Relaxed structures: La2Ni2SbP

One point defect at a time was put into La2Ni2SbP: P vacancy; Sb-on-P antisite. The perfect cell has 24 atoms. Its lattice was held, and the atoms relaxed.

La2Ni2SbP (P-6m2), relaxed in r2SCAN (VASP):
{"group": "P-6m2", "cell": {"a": 4.206, "c": 8.447}, "sites": [["La", "2g", 0, 0, 0.232], ["Ni", "1d", "1/3", "2/3", 0.5], ["Ni", "1e", "2/3", "1/3", 0], ["P", "1c", "1/3", "2/3", 0], ["Sb", "1f", "2/3", "1/3", 0.5]]}

La2Ni2SbP (P-6m2), relaxed in PBEsol (VASP):
{"group": "P-6m2", "cell": {"a": 4.175, "c": 8.291}, "sites": [["La", "2g", 0, 0, 0.2321], ["Ni", "1d", "1/3", "2/3", 0.5], ["Ni", "1e", "2/3", "1/3", 0], ["P", "1c", "1/3", "2/3", 0], ["Sb", "1f", "2/3", "1/3", 0.5]]}

A neutral P vacancy in La2Ni2SbP (P-6m2), 24-atom cell, relaxed in r2SCAN (VASP):
{"group": "P3m1", "cell": {"a": 8.412, "c": 8.447}, "sites": [["La", "1c", "2/3", "1/3", 0.2376], ["La", "1c", "2/3", "1/3", 0.7532], ["La", "3d", 0.1661, 0.3322, 0.2251], ["La", "3d", 0.1669, 0.3338, 0.7644], ["Ni", "1a", 0, 0, 0.9999], ["Ni", "1b", "1/3", "2/3", 0.5321], ["Ni", "3d", 0.334, 0.167, 0.5137], ["Ni", "3d", 0.5242, 0.0484, 0.0019], ["P", "3d", 0.3271, 0.1635, 0.9965], ["Sb", "1a", 0, 0, 0.4912], ["Sb", "3d", 0.0039, 0.5019, 0.4912]]}

A neutral P vacancy in La2Ni2SbP (P-6m2), 24-atom cell, relaxed in PBEsol (VASP):
{"group": "P3m1", "cell": {"a": 8.35, "c": 8.291}, "sites": [["La", "1c", "2/3", "1/3", 0.2339], ["La", "1c", "2/3", "1/3", 0.7562], ["La", "3d", 0.1665, 0.333, 0.2245], ["La", "3d", 0.1668, 0.3337, 0.7638], ["Ni", "1a", 0, 0, 0.0003], ["Ni", "1b", "1/3", "2/3", 0.5299], ["Ni", "3d", 0.3336, 0.1668, 0.5193], ["Ni", "3d", 0.5211, 0.0422, 0.0018], ["P", "3d", 0.3263, 0.1632, 0.9959], ["Sb", "1a", 0, 0, 0.4881], ["Sb", "3d", 0.0028, 0.5014, 0.4894]]}

A neutral Sb-on-P antisite in La2Ni2SbP (P-6m2), 24-atom cell, relaxed in r2SCAN (VASP):
{"group": "P-6m2", "cell": {"a": 8.412, "c": 8.447}, "sites": [["La", "2i", "2/3", "1/3", 0.2312], ["La", "6n", 0.1618, 0.3237, 0.2378], ["Ni", "1a", 0, 0, 0], ["Ni", "1d", "1/3", "2/3", 0.5], ["Ni", "3j", 0.5114, 0.0229, 0], ["Ni", "3k", 0.3334, 0.1667, 0.5], ["P", "3j", 0.3332, 0.1666, 0], ["Sb", "1b", 0, 0, 0.5], ["Sb", "1c", "1/3", "2/3", 0], ["Sb", "3k", 0.0004, 0.5002, 0.5]]}

A neutral Sb-on-P antisite in La2Ni2SbP (P-6m2), 24-atom cell, relaxed in PBEsol (VASP):
{"group": "P-6m2", "cell": {"a": 8.35, "c": 8.291}, "sites": [["La", "2i", "2/3", "1/3", 0.2318], ["La", "6n", 0.1617, 0.3235, 0.2377], ["Ni", "1a", 0, 0, 0], ["Ni", "1d", "1/3", "2/3", 0.5], ["Ni", "3j", 0.5111, 0.0222, 0], ["Ni", "3k", 0.3336, 0.1668, 0.5], ["P", "3j", 0.333, 0.1665, 0], ["Sb", "1b", 0, 0, 0.5], ["Sb", "1c", "1/3", "2/3", 0], ["Sb", "3k", 0.0007, 0.5003, 0.5]]}
